Relaxed structures: Cd3ZnSe4

In Cd3ZnSe4, every Cd atom was replaced by Be, Mg, Hg or Pb. Each began in the structure of Cd3ZnSe4, and the atoms and the lattice relaxed within its symmetry.

Be3ZnSe4 (P3m1), relaxed in PBEsol (VASP):
{"group": "P3m1", "cell": {"a": 3.707, "c": 12.284}, "sites": [["Be", "1a", 0, 0, 0.2507], ["Be", "1c", "2/3", "1/3", 0.0095], ["Be", "1c", "2/3", "1/3", 0.491], ["Se", "1a", 0, 0, 0.4324], ["Se", "1a", 0, 0, 0.9511], ["Se", "1c", "2/3", "1/3", 0.1914], ["Se", "1c", "2/3", "1/3", 0.6715], ["Zn", "1a", 0, 0, 0.7542]]}

Mg3ZnSe4 (P3m1), held on the lattice of Cd3ZnSe4, relaxed in PBEsol (VASP):
{"group": "P3m1", "cell": {"a": 4.216, "c": 13.901}, "sites": [["Mg", "1a", 0, 0, 0.25], ["Mg", "1c", "2/3", "1/3", 0.5051], ["Mg", "1c", "2/3", "1/3", 0.9948], ["Se", "1a", 0, 0, 0.4394], ["Se", "1a", 0, 0, 0.9307], ["Se", "1c", "2/3", "1/3", 0.1843], ["Se", "1c", "2/3", "1/3", 0.6956], ["Zn", "1a", 0, 0, 0.7517]]}
